Relaxed structures: Sr8Rh5

One point defect at a time was put into Sr8Rh5: Sr vacancy; Rh vacancy (site 3 of 3). The perfect cell has 26 atoms. Its lattice was held, and the atoms relaxed.

Sr8Rh5 (Pm-3m), relaxed in r2SCAN (VASP):
{"group": "Pm-3m", "cell": {"a": 7.26}, "sites": [["Rh", "1a", 0, 0, 0], ["Rh", "1b", 0.5, 0.5, 0.5], ["Rh", "3c", 0, 0.5, 0.5], ["Sr", "8g", 0.2517, 0.2517, 0.2517]]}

Sr8Rh5 (Pm-3m), relaxed in PBEsol (VASP):
{"group": "Pm-3m", "cell": {"a": 7.163}, "sites": [["Rh", "1a", 0, 0, 0], ["Rh", "1b", 0.5, 0.5, 0.5], ["Rh", "3c", 0, 0.5, 0.5], ["Sr", "8g", 0.2514, 0.2514, 0.2514]]}

A neutral Sr vacancy in Sr8Rh5 (Pm-3m), 26-atom cell, relaxed in r2SCAN (VASP):
{"group": "R3m", "cell": {"a": 10.267, "c": 25.15}, "sites": [["Rh", "3a", 0, 0, 0.2637], ["Rh", "3a", 0, 0, 0.499], ["Rh", "3a", 0, 0, 0.7533], ["Rh", "3a", 0, 0, 0.9977], ["Rh", "9b", 0.0079, 0.5039, 0], ["Rh", "9b", 0.0308, 0.5154, 0.498], ["Sr", "3a", 0, 0, 0.3792], ["Sr", "3a", 0, 0, 0.6235], ["Sr", "3a", 0, 0, 0.8778], ["Sr", "9b", 0.0006, 0.5003, 0.1265], ["Sr", "9b", 0.0557, 0.5278, 0.8611], ["Sr", "9b", 0.1676, 0.3352, 0.9593], ["Sr", "9b", 0.1741, 0.3483, 0.7149]]}

A neutral Sr vacancy in Sr8Rh5 (Pm-3m), 26-atom cell, relaxed in PBEsol (VASP):
{"group": "R3m", "cell": {"a": 10.131, "c": 24.815}, "sites": [["Rh", "3a", 0, 0, 0.2643], ["Rh", "3a", 0, 0, 0.4994], ["Rh", "3a", 0, 0, 0.754], ["Rh", "3a", 0, 0, 0.9979], ["Rh", "9b", 0.0089, 0.5044, 0.9997], ["Rh", "9b", 0.0318, 0.5159, 0.4978], ["Sr", "3a", 0, 0, 0.3796], ["Sr", "3a", 0, 0, 0.6234], ["Sr", "3a", 0, 0, 0.8783], ["Sr", "9b", 0.0012, 0.5006, 0.1267], ["Sr", "9b", 0.0548, 0.5274, 0.8611], ["Sr", "9b", 0.1672, 0.3344, 0.9592], ["Sr", "9b", 0.1742, 0.3485, 0.7147]]}

A neutral Rh vacancy (site 3 of 3) in Sr8Rh5 (Pm-3m), 26-atom cell, relaxed in r2SCAN (VASP):
{"group": "I4/mmm", "cell": {"a": 10.267, "c": 14.52}, "sites": [["Rh", "2b", 0, 0, 0.5], ["Rh", "4c", 0, 0.5, 0], ["Rh", "4e", 0, 0, 0.2488], ["Rh", "8f", 0.25, 0.25, 0.25], ["Sr", "16n", 0, 0.2456, 0.3767], ["Sr", "16n", 0, 0.2564, 0.1324]]}

A neutral Rh vacancy (site 3 of 3) in Sr8Rh5 (Pm-3m), 26-atom cell, relaxed in PBEsol (VASP):
{"group": "I4/mmm", "cell": {"a": 10.131, "c": 14.327}, "sites": [["Rh", "2b", 0, 0, 0.5], ["Rh", "4c", 0, 0.5, 0], ["Rh", "4e", 0, 0, 0.2496], ["Rh", "8f", 0.25, 0.25, 0.25], ["Sr", "16n", 0, 0.246, 0.3768], ["Sr", "16n", 0, 0.2563, 0.1321]]}
